Relaxed structures from a DFT study of Si on O's site in ZrO2 (P42/nmc)

They can include metastable forms and reference structures, such as a clean host or a free molecule. Learned potentials proposed many of the starting structures, and made any amorphous part.

A periodic cell (O95SiZr48, charge +1, atomic moments summing to 0.7 μB), relaxed in r2SCAN:
144
Lattice="0 -7.2017 10.4544 7.2017 -10.8025 0 7.2017 10.8025 0" pbc="T T T"
O 8.009 -6.109 0.164
O 8.064 -2.645 0.25
O 4.372 0.905 0.241
O 11.498 0.979 0.16
O 8.045 4.497 0.25
O 7.979 7.958 0.243
O 4.438 -6.211 0.267
O 11.631 -2.702 0.315
O 4.325 -2.569 0.271
O 8.105 0.922 0.252
O 4.341 4.419 0.258
Si 6.934 -9.83 1.108
Zr 4.536 -4.367 1.246
Zr 11.862 -0.791 1.196
Zr 11.675 2.799 1.197
Zr 8.329 -7.744 1.266
Zr 11.699 -4.512 1.304
Zr 8.092 -4.374 1.3
Zr 8.24 -0.864 1.318
Zr 4.601 -0.83 1.347
Zr 4.579 2.694 1.324
Zr 8.166 2.709 1.296
Zr 8.187 6.216 1.36
Zr 1.004 -1.213 1.481
O 6.468 -8.502 2.121
O 2.818 -4.682 2.342
O 9.825 -4.723 2.3
O 13.455 -1.512 2.284
O 10.017 -1.015 2.337
O 6.372 -0.925 2.344
O 6.364 2.627 2.324
O 9.946 2.609 2.327
O 6.366 6.161 2.317
O 9.947 -8.192 2.367
O 6.311 -4.557 2.357
O 2.824 -1.011 2.406
O 4.649 -6.597 2.893
O 8.053 -6.435 2.906
O 1.036 -2.875 2.909
O 4.578 -2.768 2.876
O 8.142 -2.735 2.864
O 11.788 0.743 2.885
O 8.185 0.819 2.87
O 4.553 0.861 2.873
O 4.536 4.405 2.859
O 8.182 4.407 2.893
O 8.094 -10.285 3.011
O 11.655 -3.141 3.007
Zr 2.802 -6.343 3.919
Zr 9.936 -6.289 3.918
Zr 13.497 -2.789 3.924
Zr 6.353 -2.655 3.923
Zr 9.935 -2.684 3.937
Zr 2.736 0.869 3.927
Zr 6.377 0.905 3.903
Zr 9.996 0.875 3.893
Zr 6.341 4.485 3.879
Zr 6.322 -9.927 4.043
Zr 6.331 -6.207 4.009
Zr 2.807 -2.712 3.98
O 6.362 -8.095 4.896
O 9.851 -8.123 4.947
O 2.813 -4.538 4.943
O 6.341 2.691 4.913
O 6.328 -11.774 4.957
O 13.548 -4.596 4.968
O 9.88 -4.507 4.963
O 6.323 -4.436 4.993
O 2.711 -0.914 4.998
O 6.313 -0.878 4.96
O 9.967 -0.896 4.974
O 10.015 2.656 4.952
O 11.656 -6.315 5.417
O 4.587 -9.912 5.51
O 8.087 -9.92 5.538
O 4.576 -6.292 5.497
O 8.092 -6.267 5.505
O 0.941 -2.75 5.485
O 4.519 -2.672 5.492
O 8.125 -2.661 5.485
O 11.731 -2.709 5.502
O 4.482 0.908 5.461
O 8.126 0.909 5.471
O 8.207 4.479 5.522
Zr 8.087 -11.751 6.515
Zr 4.471 -8.108 6.533
Zr 8.109 -8.1 6.516
Zr 11.65 -8.095 6.492
Zr 0.866 -4.525 6.548
Zr 4.483 -4.478 6.534
Zr 8.096 -4.465 6.541
Zr 11.648 -4.529 6.491
Zr 4.476 -0.869 6.537
Zr 8.08 -0.875 6.535
Zr 11.681 -0.921 6.549
Zr 8.06 2.684 6.526
O 6.299 -8.097 7.541
O 13.444 -4.486 7.515
O 6.253 2.823 7.452
O 6.296 -11.652 7.566
O 9.883 -11.737 7.579
O 9.886 -8.088 7.569
O 2.68 -8.046 7.583
O 2.701 -4.5 7.56
O 6.295 -4.473 7.583
O 9.876 -4.416 7.575
O 6.287 -0.881 7.563
O 9.867 -0.83 7.58
O 11.581 -6.251 7.987
O 8.063 -13.507 8.071
O 8.103 -9.876 8.118
O 4.455 -9.838 8.118
O 4.506 -6.29 8.083
O 8.072 -6.268 8.09
O 4.486 -2.696 8.086
O 8.07 -2.648 8.101
O 11.669 -2.61 8.092
O 4.473 0.897 8.069
O 8.041 0.968 8.086
O 0.858 -6.232 8.224
Zr 13.359 -6.258 9.003
Zr 6.272 -13.401 9.114
Zr 2.634 -9.837 9.148
Zr 6.301 -9.818 9.087
Zr 2.724 -6.286 9.097
Zr 6.302 -6.283 9.12
Zr 9.863 -6.265 9.144
Zr 6.277 -2.727 9.132
Zr 2.693 -2.638 9.102
Zr 9.883 -2.628 9.126
Zr 9.908 -9.87 9.155
Zr 6.25 0.816 9.157
O 13.276 -8.144 9.96
O 6.149 -15.194 10.085
O 2.478 -4.506 10.145
O 9.892 -11.666 10.167
O 6.169 -11.579 10.173
O 6.238 -8.053 10.176
O 9.847 -8.079 10.172
O 2.34 -8.011 10.2
O 6.239 -4.514 10.195
O 9.865 -4.415 10.183
O 6.102 -0.971 10.165
O 9.873 -0.848 10.183

A periodic cell (O95SiZr48, charge +3, atomic moments summing to 0.7 μB), relaxed in r2SCAN:
144
Lattice="0 -7.2017 10.4544 7.2017 -10.8025 0 7.2017 10.8025 0" pbc="T T T"
O 4.491 0.878 0.218
O 8.071 0.869 0.235
O 4.557 -6.348 0.295
O 8.179 -6.183 0.262
O 4.382 -2.663 0.282
O 8.158 -2.676 0.282
O 11.789 -2.688 0.305
O 4.409 4.427 0.27
O 8.15 4.426 0.273
O 8.202 7.944 0.273
O 12.017 0.896 0.41
Si 6.46 -9.826 0.97
Zr 8.258 -7.94 1.341
Zr 11.686 -4.561 1.294
Zr 4.468 -4.474 1.291
Zr 8.071 -4.43 1.346
Zr 0.994 -1.085 1.272
Zr 4.487 -0.893 1.325
Zr 8.007 -0.902 1.327
Zr 8.011 2.644 1.315
Zr 4.516 2.655 1.313
Zr 8.073 6.179 1.337
Zr 11.493 -0.989 1.399
Zr 11.46 2.779 1.403
O 6.247 -8.535 2.096
O 13.489 -0.398 2.053
O 9.998 -8.037 2.408
O 6.266 -4.567 2.386
O 2.673 -4.524 2.378
O 9.884 -4.479 2.377
O 9.762 -0.96 2.416
O 2.734 -0.931 2.384
O 6.254 -0.945 2.377
O 6.264 2.712 2.372
O 9.749 2.732 2.432
O 6.283 6.365 2.385
O 4.506 -6.464 2.898
O 8.024 -6.435 2.882
O 4.476 -2.756 2.888
O 8.042 -2.754 2.912
O 0.805 -2.539 2.873
O 11.727 -2.533 2.909
O 4.496 0.883 2.861
O 8.033 0.878 2.864
O 8.047 4.539 2.907
O 4.503 4.578 2.888
O 8.165 -9.821 2.99
O 11.551 0.874 2.967
Zr 9.902 -6.321 3.948
Zr 2.664 -2.688 3.933
Zr 6.252 -2.667 3.939
Zr 6.266 4.462 3.944
Zr 6.277 -9.914 3.986
Zr 2.652 -6.304 3.979
Zr 6.269 -6.184 4.005
Zr 13.475 -2.836 4.019
Zr 9.862 -2.709 3.967
Zr 2.699 0.88 3.951
Zr 6.263 0.89 3.962
Zr 9.817 0.879 3.981
O 6.267 -11.759 4.864
O 6.267 -8.061 4.881
O 9.845 -8.121 5.003
O 13.479 -4.583 5.023
O 2.674 -4.488 4.984
O 9.881 -4.515 4.989
O 6.28 -4.442 5.026
O 2.636 -0.909 5.001
O 6.286 -0.904 4.994
O 9.919 -0.909 5.019
O 6.28 2.683 4.959
O 9.921 2.681 5.012
O 4.558 -9.922 5.542
O 4.489 -6.267 5.49
O 8.056 -6.279 5.487
O 11.635 -6.338 5.485
O 0.855 -2.746 5.493
O 4.451 -2.681 5.49
O 8.127 -2.688 5.505
O 11.698 -2.75 5.514
O 4.479 0.878 5.502
O 8.088 0.885 5.503
O 8.139 4.47 5.512
O 7.992 -9.925 5.551
Zr 8.099 -11.734 6.546
Zr 4.507 -8.109 6.51
Zr 8.079 -8.107 6.505
Zr 11.656 -8.13 6.542
Zr 4.501 -4.466 6.545
Zr 8.087 -4.476 6.543
Zr 11.697 -0.922 6.546
Zr 0.927 -4.523 6.564
Zr 11.672 -4.536 6.556
Zr 4.491 -0.909 6.572
Zr 8.108 -0.904 6.575
Zr 8.136 2.669 6.56
O 6.287 2.679 7.51
O 6.298 -11.744 7.561
O 9.891 -11.736 7.612
O 2.743 -8.139 7.611
O 6.3 -8.149 7.561
O 9.848 -8.132 7.609
O 2.731 -4.509 7.616
O 6.297 -4.486 7.603
O 9.866 -4.521 7.618
O 13.495 -4.536 7.556
O 6.295 -0.927 7.601
O 9.909 -0.932 7.623
O 8.104 -13.542 8.107
O 4.497 -9.952 8.134
O 8.107 -9.959 8.144
O 0.984 -6.331 8.106
O 4.548 -6.322 8.059
O 8.065 -6.319 8.076
O 11.617 -6.337 8.088
O 11.711 -2.763 8.133
O 4.494 -2.704 8.118
O 8.107 -2.709 8.125
O 4.492 0.895 8.12
O 8.109 0.872 8.103
Zr 13.515 -6.36 8.899
Zr 6.294 -9.93 9.112
Zr 2.804 -6.32 9.067
Zr 9.817 -6.325 9.078
Zr 6.297 -2.735 9.128
Zr 6.311 -13.536 9.175
Zr 2.692 -9.955 9.163
Zr 9.902 -9.899 9.16
Zr 6.3 -6.331 9.155
Zr 2.68 -2.687 9.168
Zr 9.923 -2.744 9.157
Zr 6.298 0.844 9.163
O 6.585 -15.336 10.123
O 6.613 2.617 10.058
O 6.26 -11.677 10.22
O 9.996 -11.672 10.196
O 6.288 -8.137 10.201
O 2.508 -8.021 10.225
O 2.523 -4.617 10.242
O 6.29 -4.528 10.213
O 6.28 -0.981 10.234
O 9.982 -0.976 10.197
O 10.02 -8.045 10.25
O 9.999 -4.604 10.256

A periodic cell (O95SiZr48, charge +6), relaxed in r2SCAN:
144
Lattice="0 -7.2017 10.4544 7.2017 -10.8025 0 7.2017 10.8025 0" pbc="T T T"
O 8.107 -2.688 0.202
O 8.105 0.836 0.245
O 8.106 4.322 0.249
O 4.564 -6.363 0.296
O 8.107 -6.142 0.256
O 4.239 -2.666 0.332
O 11.978 -2.665 0.337
O 4.349 0.823 0.281
O 11.864 0.824 0.282
O 4.439 4.439 0.297
O 8.105 7.854 0.358
Zr 4.49 -4.554 1.349
Zr 11.714 -4.551 1.348
Zr 8.104 -0.939 1.325
Zr 8.101 -7.862 1.422
Zr 8.105 -4.401 1.353
Zr 4.59 -0.931 1.414
Zr 11.616 -0.931 1.417
Zr 8.1 2.591 1.415
Zr 4.498 2.687 1.374
Zr 11.703 2.686 1.372
Zr 8.101 6.063 1.364
Zr 0.901 -1.185 1.472
O 2.736 -0.959 2.342
O 13.471 -0.962 2.342
O 2.678 -4.536 2.435
O 6.318 -4.539 2.381
O 9.889 -4.541 2.384
O 6.341 -0.904 2.424
O 9.864 -0.904 2.426
O 9.926 2.642 2.385
O 6.28 2.651 2.386
O 6.325 6.266 2.437
O 6.299 -8.095 2.451
O 9.903 -8.102 2.452
O 8.101 -9.947 2.619
O 4.491 -6.296 2.876
O 8.105 -6.35 2.878
O 4.54 -2.732 2.899
O 8.104 -2.719 2.86
O 11.665 -2.73 2.9
O 4.496 0.84 2.897
O 11.711 0.836 2.897
O 8.101 0.903 2.905
O 8.105 4.411 2.892
O 4.513 4.499 2.876
O 0.902 -2.662 2.956
Zr 6.34 -9.919 3.864
Zr 2.665 0.884 3.867
Zr 6.264 -6.334 3.952
Zr 9.944 -6.334 3.951
Zr 2.714 -6.229 3.955
Zr 6.316 -2.774 3.953
Zr 9.892 -2.774 3.956
Zr 2.752 -2.677 3.958
Zr 13.457 -2.677 3.959
Zr 6.288 0.83 3.951
Zr 9.917 0.832 3.951
Zr 6.29 4.571 3.953
O 6.297 -11.675 4.973
O 6.187 -8.141 5.026
O 10.018 -8.138 5.025
O 9.938 -4.552 5.013
O 2.724 -4.45 5.043
O 6.265 -4.548 5.009
O 13.485 -4.45 5.043
O 6.325 -0.98 5.02
O 9.88 -0.982 5.021
O 2.707 -0.875 4.971
O 6.324 2.691 4.978
O 9.881 2.69 4.977
O 8.105 -9.87 5.35
O 4.401 -9.926 5.53
O 8.098 -6.358 5.462
O 4.445 -6.303 5.476
O 11.765 -6.303 5.475
O 8.101 -2.799 5.468
O 0.899 -2.657 5.513
O 4.508 -2.695 5.512
O 11.696 -2.697 5.513
O 8.103 0.785 5.482
O 4.6 0.876 5.531
O 8.105 4.626 5.46
Zr 8.103 2.695 6.133
Zr 8.105 -11.648 6.542
Zr 4.541 -8.108 6.513
Zr 8.104 -8.136 6.509
Zr 11.669 -8.109 6.513
Zr 4.502 -4.502 6.532
Zr 11.706 -4.503 6.532
Zr 0.9 -4.368 6.534
Zr 8.104 -1.05 6.493
Zr 4.562 -0.915 6.547
Zr 11.646 -0.916 6.545
Zr 8.107 -4.576 6.556
O 6.245 -11.61 7.587
O 9.961 -11.612 7.587
O 9.869 -8.154 7.589
O 6.339 -8.149 7.59
O 2.252 -7.597 7.643
O 6.313 -4.511 7.605
O 9.899 -4.509 7.607
O 6.75 3.205 7.642
O 2.686 -4.556 7.668
O 13.52 -4.555 7.668
O 6.368 -0.789 7.666
O 9.839 -0.782 7.667
O 4.598 -6.37 8.039
O 11.612 -6.37 8.037
O 8.103 -13.423 8.107
O 8.101 -9.932 8.053
O 8.106 -6.327 8.086
O 4.507 -2.699 8.126
O 8.106 -2.716 8.091
O 11.701 -2.693 8.124
O 4.38 -9.669 8.159
O 4.627 1.131 8.159
O 8.104 1.261 8.32
Si 8.105 2.92 8.844
Zr 6.288 -9.884 9.085
Zr 9.915 -9.883 9.081
O 0.902 -6.174 9.142
Zr 6.295 -13.437 9.207
Zr 6.354 -6.378 9.158
Zr 9.856 -6.375 9.158
Zr 2.954 -6.107 9.188
Zr 13.256 -6.108 9.188
Zr 6.309 -2.864 9.167
Zr 9.905 -2.86 9.168
Zr 2.715 -2.634 9.211
Zr 2.734 -10.14 9.312
Zr 6.272 0.662 9.311
O 2.191 -8.061 10.051
O 6.819 2.741 10.052
O 6.152 -11.621 10.205
O 10.059 -11.617 10.207
O 6.198 -4.621 10.226
O 10.02 -4.62 10.223
O 6.432 -15.255 10.335
O 6.229 -8.143 10.255
O 9.981 -8.142 10.255
O 2.581 -4.453 10.336
O 6.276 -1.098 10.286
O 9.932 -1.095 10.287

A periodic cell (O95SiZr48, charge +5, atomic moments summing to 0.6 μB), relaxed in r2SCAN:
144
Lattice="0 -7.2017 10.4544 7.2017 -10.8025 0 7.2017 10.8025 0" pbc="T T T"
O 4.525 0.92 0.241
O 4.692 -6.38 0.315
O 8.111 -6.195 0.28
O 8.143 -2.651 0.296
O 4.419 -2.641 0.311
O 11.991 -2.547 0.321
O 8.083 0.913 0.268
O 4.407 4.465 0.303
O 8.155 4.478 0.29
O 8.054 8.067 0.286
O 12.002 0.911 0.379
Si 6.418 -9.845 0.894
Zr 4.505 -4.464 1.331
Zr 11.717 -4.502 1.33
Zr 8.011 -0.866 1.349
Zr 4.527 -0.85 1.337
Zr 4.53 2.691 1.348
Zr 8.277 -7.926 1.407
Zr 8.096 -4.409 1.371
Zr 1.072 -1.028 1.419
Zr 8.011 2.702 1.357
Zr 8.099 6.249 1.361
Zr 11.467 -0.945 1.473
Zr 11.457 2.791 1.465
O 6.273 -8.564 2.086
O 13.491 -0.37 2.068
O 6.298 -4.591 2.404
O 2.696 -4.509 2.414
O 9.896 -4.458 2.414
O 6.271 -0.926 2.421
O 6.271 2.757 2.423
O 6.308 6.433 2.403
O 10.019 -8.011 2.464
O 2.82 -0.947 2.469
O 9.739 -0.937 2.484
O 9.746 2.767 2.488
O 4.514 -6.454 2.925
O 8.053 -6.432 2.92
O 4.521 -2.8 2.922
O 8.049 -2.757 2.935
O 0.857 -2.522 2.919
O 11.715 -2.518 2.927
O 4.518 0.917 2.89
O 8.034 0.915 2.898
O 4.525 4.642 2.904
O 8.051 4.586 2.904
O 8.22 -9.885 2.958
O 11.538 0.905 2.962
Zr 6.292 -9.894 3.99
Zr 2.645 -6.274 3.989
Zr 9.936 -6.287 3.971
Zr 6.282 -6.153 4.035
Zr 13.489 -2.807 4.038
Zr 2.725 -2.667 3.987
Zr 9.857 -2.68 4.001
Zr 6.276 -2.634 3.976
Zr 2.737 0.906 3.993
Zr 6.274 0.919 4.01
Zr 9.807 0.908 4.015
Zr 6.286 4.486 3.982
O 6.289 -11.726 4.891
O 6.29 -8.044 4.888
O 2.679 -4.474 5.04
O 9.908 -4.487 5.04
O 13.491 -4.538 5.044
O 6.296 2.709 5.026
O 9.875 -8.092 5.051
O 6.297 -4.41 5.067
O 2.668 -0.875 5.062
O 6.291 -0.884 5.052
O 9.925 -0.874 5.069
O 9.918 2.71 5.064
O 8.016 -9.889 5.544
O 11.662 -6.309 5.503
O 4.517 -6.239 5.516
O 8.064 -6.247 5.519
O 0.879 -2.699 5.516
O 4.449 -2.655 5.528
O 8.146 -2.659 5.533
O 11.704 -2.7 5.529
O 4.491 0.907 5.534
O 8.097 0.908 5.534
O 8.132 4.499 5.49
O 4.586 -9.891 5.552
Zr 4.525 -8.079 6.526
Zr 8.081 -8.076 6.525
Zr 11.619 -4.478 6.548
Zr 8.11 -11.694 6.556
Zr 11.628 -8.112 6.557
Zr 0.992 -4.475 6.557
Zr 8.086 -4.455 6.574
Zr 4.526 -4.447 6.574
Zr 4.483 -0.881 6.614
Zr 8.132 -0.881 6.605
Zr 11.695 -0.883 6.569
Zr 8.179 2.701 6.567
O 6.308 -11.793 7.616
O 6.306 -8.098 7.592
O 13.497 -4.497 7.57
O 6.291 2.715 7.61
O 9.879 -11.707 7.663
O 2.772 -8.114 7.663
O 9.843 -8.11 7.655
O 6.307 -4.46 7.655
O 9.852 -4.454 7.667
O 2.769 -4.446 7.668
O 9.918 -0.895 7.668
O 6.312 -0.792 7.672
O 1.023 -6.28 8.005
O 8.122 -13.55 8.144
O 8.088 -9.93 8.143
O 4.548 -6.278 8.089
O 8.082 -6.277 8.114
O 11.584 -6.285 8.057
O 4.522 -2.63 8.148
O 8.094 -2.641 8.143
O 8.135 0.948 8.149
O 4.515 -9.932 8.151
O 11.706 -2.742 8.164
O 4.485 0.932 8.157
Zr 13.507 -6.265 8.677
Zr 2.812 -6.293 9.089
Zr 9.811 -6.288 9.138
Zr 6.326 -13.42 9.155
Zr 2.724 -9.895 9.203
Zr 6.297 -9.867 9.155
Zr 9.872 -9.861 9.167
Zr 6.31 -6.281 9.186
Zr 2.709 -2.662 9.205
Zr 6.308 -2.722 9.176
Zr 9.903 -2.701 9.178
Zr 6.322 0.796 9.156
O 6.816 -15.709 10.199
O 6.265 -11.635 10.227
O 6.302 -8.091 10.235
O 6.959 3.319 10.231
O 10.023 -11.608 10.251
O 2.571 -7.983 10.307
O 10.002 -8.028 10.309
O 2.542 -4.604 10.295
O 10.002 -4.556 10.307
O 6.303 -4.486 10.264
O 6.273 -0.963 10.254
O 9.974 -0.925 10.256

A periodic cell (O95SiZr48, charge -4), relaxed in r2SCAN:
144
Lattice="0 -7.2017 10.4544 7.2017 -10.8025 0 7.2017 10.8025 0" pbc="T T T"
O 11.587 0.945 0.244
O 8.207 8.203 0.24
O 8.272 -6.407 0.292
O 4.437 -6.265 0.313
O 4.746 -2.737 0.332
O 8.209 0.891 0.323
O 8.191 4.598 0.272
O 8.253 -2.787 0.357
O 11.609 -2.715 0.403
Si 1.68 0.885 0.377
O 5.093 0.895 0.427
O 4.764 4.507 0.366
Zr 4.341 -0.844 1.248
Zr 8.031 -4.585 1.317
Zr 8.022 -0.926 1.312
Zr 11.587 -0.827 1.265
Zr 4.327 2.616 1.257
Zr 8.004 2.744 1.258
Zr 11.582 2.725 1.292
Zr 8.018 6.383 1.272
Zr 4.412 -4.474 1.356
Zr 11.626 -4.533 1.376
Zr 7.803 -8.04 1.506
Zr 0.563 -0.979 1.515
O 2.582 -4.453 2.316
O 6.254 -4.537 2.341
O 2.593 -1.139 2.3
O 6.205 -0.94 2.323
O 6.199 2.679 2.312
O 9.817 2.716 2.307
O 6.275 6.251 2.342
O 9.804 -7.97 2.408
O 9.793 -4.589 2.371
O 9.848 -0.986 2.376
O 6.032 -8.028 2.576
O 13.187 -1.038 2.591
O 11.544 0.894 2.834
O 8.018 4.454 2.814
O 4.38 -6.185 2.896
O 4.433 -2.794 2.914
O 0.738 -2.734 2.939
O 8.015 -2.721 2.912
O 4.333 0.86 2.886
O 8.002 0.852 2.881
O 4.431 4.545 2.942
O 7.966 -6.298 2.962
O 11.595 -2.974 3.043
O 7.932 -9.964 3.083
Zr 6.073 -9.909 3.93
Zr 2.581 -6.296 3.876
Zr 9.825 -6.294 3.924
Zr 2.604 -2.673 3.893
Zr 6.206 -2.669 3.896
Zr 9.793 -2.726 3.939
Zr 6.172 0.899 3.863
Zr 9.769 0.874 3.917
Zr 6.246 4.486 3.867
Zr 6.153 -6.294 3.97
Zr 13.367 -2.697 4.04
Zr 2.568 0.957 3.985
O 2.623 -4.503 4.888
O 6.191 -4.469 4.943
O 2.654 -0.874 4.939
O 6.207 -0.879 4.923
O 6.295 2.687 4.937
O 9.788 2.69 4.856
O 9.817 -8.066 4.997
O 13.475 -4.557 5.005
O 9.838 -4.498 5.002
O 9.893 -0.931 4.972
O 6.262 -11.665 5.069
O 6.277 -8.116 5.054
O 8.07 4.5 5.37
O 4.437 -9.893 5.473
O 4.45 -6.321 5.468
O 8.02 -6.27 5.541
O 11.672 -6.322 5.521
O 0.854 -2.677 5.513
O 4.434 -2.665 5.496
O 8.048 -2.689 5.511
O 4.456 0.949 5.522
O 8.082 0.859 5.472
O 8.162 -9.88 5.63
O 11.74 -2.722 5.605
Zr 8.098 2.711 6.444
Zr 4.639 -8.102 6.543
Zr 0.895 -4.526 6.462
Zr 4.596 -4.473 6.486
Zr 4.533 -0.877 6.542
Zr 8.158 -0.905 6.547
Zr 8.143 -11.689 6.579
Zr 8.151 -8.065 6.583
Zr 11.751 -8.072 6.614
Zr 11.776 -4.566 6.613
Zr 8.166 -4.482 6.574
Zr 11.761 -0.898 6.579
O 2.747 -8.117 7.403
O 2.735 -4.462 7.425
O 6.348 -4.341 7.52
O 6.351 -0.826 7.536
O 6.352 -11.732 7.618
O 9.944 -11.689 7.573
O 6.37 -8.188 7.626
O 9.943 -8.081 7.604
O 9.953 -4.474 7.594
O 13.556 -4.391 7.619
O 9.935 -0.878 7.574
O 6.348 2.601 7.573
O 0.877 -6.305 7.853
O 4.741 -6.285 7.974
O 8.171 -13.496 8.121
O 4.581 -9.98 8.067
O 8.161 -6.266 8.107
O 11.797 -6.287 8.116
O 4.567 -2.583 8.082
O 8.159 -2.629 8.117
O 8.178 0.936 8.075
O 8.166 -9.964 8.201
O 11.737 -2.646 8.178
O 4.534 0.899 8.18
Zr 2.786 -6.294 8.719
Zr 6.369 -13.534 9.133
Zr 2.767 -9.853 9.104
Zr 10 -6.286 9.143
Zr 2.769 -2.74 9.121
Zr 6.391 0.946 9.109
Zr 6.339 -9.961 9.184
Zr 9.948 -9.957 9.241
Zr 6.399 -6.341 9.22
Zr 6.328 -2.664 9.154
Zr 9.934 -2.635 9.191
Zr 13.807 -6.288 9.432
O 3.451 -8.111 9.796
O 3.44 -4.49 9.815
O 6.614 -8.177 10.129
O 6.615 -4.456 10.059
O 6.453 -11.786 10.194
O 10.038 -11.791 10.199
O 9.931 -8.103 10.177
O 9.893 -4.458 10.155
O 6.394 -0.81 10.153
O 10.001 -0.807 10.18
O 6.231 -15.219 10.328
O 13.388 -8.166 10.298

A periodic cell (O95SiZr48, charge -3, atomic moments summing to 0.7 μB), relaxed in r2SCAN:
144
Lattice="0 -7.2017 10.4544 7.2017 -10.8025 0 7.2017 10.8025 0" pbc="T T T"
O 8.212 8.161 0.237
O 8.232 -6.374 0.268
O 4.445 -6.282 0.293
O 8.216 -2.77 0.327
O 4.723 -2.74 0.328
O 11.634 -2.73 0.344
Si 1.562 0.881 0.348
O 8.184 0.888 0.31
O 11.615 0.902 0.296
O 4.74 4.518 0.348
O 8.19 4.564 0.26
O 5.022 0.901 0.402
Zr 4.345 -0.852 1.237
Zr 4.407 -4.483 1.333
Zr 8.019 -4.547 1.311
Zr 7.992 -0.918 1.299
Zr 11.555 -0.894 1.294
Zr 4.331 2.636 1.254
Zr 7.986 2.725 1.263
Zr 11.563 2.716 1.287
Zr 8.011 6.33 1.279
Zr 11.606 -4.536 1.357
Zr 7.811 -7.971 1.485
Zr 0.597 -1.056 1.489
O 6.24 -4.559 2.333
O 2.586 -4.474 2.306
O 2.601 -1.131 2.312
O 6.193 -0.941 2.323
O 6.189 2.697 2.32
O 9.796 2.7 2.307
O 6.244 6.287 2.34
O 9.798 -7.956 2.381
O 9.794 -4.577 2.362
O 9.802 -0.954 2.365
O 6.057 -8.085 2.518
O 13.24 -0.973 2.527
O 8.001 4.482 2.796
O 4.375 -6.24 2.874
O 4.428 -2.812 2.911
O 0.742 -2.748 2.941
O 8.004 -2.741 2.893
O 4.323 0.875 2.874
O 7.978 0.872 2.873
O 11.553 0.88 2.882
O 4.424 4.554 2.936
O 7.923 -9.953 3.042
O 7.963 -6.294 2.962
O 11.573 -2.847 2.961
Zr 2.573 -6.299 3.867
Zr 9.82 -6.305 3.929
Zr 2.611 -2.676 3.899
Zr 6.198 -2.677 3.89
Zr 9.78 -2.721 3.938
Zr 6.155 0.898 3.872
Zr 9.759 0.881 3.903
Zr 6.234 4.485 3.867
Zr 6.093 -9.908 3.977
Zr 6.137 -6.288 3.951
Zr 13.345 -2.71 4.003
Zr 2.546 0.932 3.951
O 2.596 -4.509 4.879
O 6.192 -4.479 4.943
O 2.631 -0.87 4.941
O 6.194 -0.89 4.918
O 6.265 2.692 4.944
O 9.788 2.689 4.861
O 6.225 -11.698 5.04
O 6.241 -8.095 5.027
O 9.794 -8.099 4.978
O 9.822 -4.499 4.982
O 13.449 -4.546 4.989
O 9.867 -0.921 4.962
O 8.048 4.493 5.349
O 4.443 -9.899 5.497
O 4.43 -6.307 5.458
O 8.026 -6.284 5.541
O 11.638 -6.324 5.524
O 0.843 -2.68 5.503
O 4.414 -2.674 5.485
O 8.038 -2.692 5.498
O 4.462 0.939 5.511
O 8.052 0.864 5.463
O 8.071 -9.894 5.591
O 11.693 -2.731 5.561
Zr 0.886 -4.526 6.445
Zr 8.084 2.708 6.437
Zr 4.609 -8.095 6.529
Zr 4.587 -4.476 6.489
Zr 4.526 -0.879 6.532
Zr 8.142 -0.904 6.537
Zr 8.129 -11.698 6.567
Zr 8.138 -8.081 6.576
Zr 11.74 -8.083 6.603
Zr 11.753 -4.555 6.6
Zr 8.156 -4.49 6.561
Zr 11.745 -0.909 6.572
O 2.724 -8.115 7.408
O 2.724 -4.476 7.421
O 6.343 -4.386 7.529
O 6.335 -0.847 7.532
O 6.338 -11.74 7.601
O 9.932 -11.694 7.566
O 6.347 -8.19 7.604
O 9.932 -8.105 7.593
O 9.937 -4.478 7.586
O 13.54 -4.416 7.605
O 9.918 -0.894 7.564
O 6.335 2.63 7.59
O 0.871 -6.301 7.826
O 4.711 -6.293 7.976
O 8.156 -13.508 8.111
O 4.56 -9.987 8.075
O 8.157 -6.289 8.11
O 11.773 -6.293 8.126
O 11.73 -2.665 8.148
O 4.558 -2.614 8.07
O 8.148 -2.647 8.105
O 8.152 0.926 8.074
O 8.148 -9.96 8.173
O 4.526 0.89 8.151
Zr 2.762 -6.299 8.719
Zr 6.352 -13.541 9.129
Zr 2.749 -9.871 9.098
Zr 2.757 -2.732 9.104
Zr 6.327 -2.669 9.139
Zr 6.36 0.937 9.113
Zr 6.321 -9.957 9.167
Zr 9.933 -9.956 9.205
Zr 6.382 -6.328 9.199
Zr 9.986 -6.304 9.152
Zr 9.93 -2.657 9.173
Zr 13.759 -6.306 9.338
O 3.389 -8.119 9.819
O 3.369 -4.483 9.842
O 6.553 -8.168 10.125
O 6.568 -4.459 10.075
O 6.406 -0.831 10.146
O 6.425 -11.78 10.184
O 10.009 -11.78 10.189
O 9.923 -8.12 10.174
O 9.916 -4.483 10.155
O 10.001 -0.833 10.164
O 6.221 -15.249 10.301
O 13.407 -8.166 10.297
